Crystal record: Pt4NiPd3Au4Ga4 (I4mm)

This crystal was built from PtPdAgGa (P4mm) by replacing Ag by Au, then replacing 25% of the Pd by Ni in an ordered pattern.

How was it computed?
We optimised the atoms and lattice with plane-wave r2SCAN in our DFT code, keeping the symmetry. For comparison we relaxed it with the hybrid HSE06 (our DFT code) and PBEsol (our DFT code).

Computing times, on virtual CPUs of a shared AMD EPYC server
Method | k-points | One run
r2SCAN (our DFT code) | 6×6×6 | 3.1 min on 1 CPU
r2SCAN (VASP) | 6×6×6 | not given
PBEsol (our DFT code) | 6×6×6 | 1.9 min on 1 CPU
r2SCAN+rVV10 (our DFT code) | 6×6×6 | 87 s on 8 CPUs
HSE12s (our DFT code) | 6×6×6 | 2.2 min on 16 CPUs
HSE06 (our DFT code) | 6×6×6 | 1.9 min on 16 CPUs
One run is the wall time to compute the 16-atom cell from scratch, at fixed geometry with those k-points, plus any analysis of its bands, orbitals and charges, which differs between methods.

The properties listed below are for a state with no moment on Ni. HSE06 tends to make a metal's bands too wide and its moments too large, so a GGA is often nearer to measurement. The density of states is a broadened average over interpolated bands, and can be 20% or more from the value at the Fermi level itself.

Where are the atoms?
The crystal is tetragonal (I4mm). Its primitive cell in extended XYZ format, in Å:
16
Lattice="0 5.8109 0 -5.8109 0 0 2.9055 2.9055 7.151" pbc="T T T"
Ga -4.39 1.421 1.528
Ga -1.421 1.421 1.528
Ga -4.39 4.39 1.528
Ga -1.421 4.39 1.528
Ni -2.905 2.905 7.14
Pd 0 2.905 7.147
Pd -2.905 5.811 7.147
Pd -2.905 2.905 0.008
Au 1.476 7.287 5.193
Au -1.476 7.287 5.193
Au 1.476 4.335 5.193
Au -1.476 4.335 5.193
Pt 0 5.811 3.16
Pt -2.905 5.811 3.131
Pt 0 2.905 3.131
Pt -2.905 2.905 3.064

What does the calculation predict?
Property | r2SCAN | HSE06 | PBEsol
Formation energy (eV/atom) | −0.385 | −0.488 | −0.384
Volume per atom (Å³) | 15.09 | 15.10 | 14.81
Bulk modulus (GPa) | n/a | n/a | 196
Density of states within 0.4 eV of E_F (states/eV per atom) | 0.28 | 0.22 | 0.30

It has no band gap in r2SCAN. It has none in HSE12s or HSE06 either.

What is known of its stability?
At 0 K, PBEsol finds no imaginary vibration at the zone centre. Its r2SCAN energy of mixing from PtPdAuGa and PtNiAuGa in the P4mm structure is +10 meV/atom.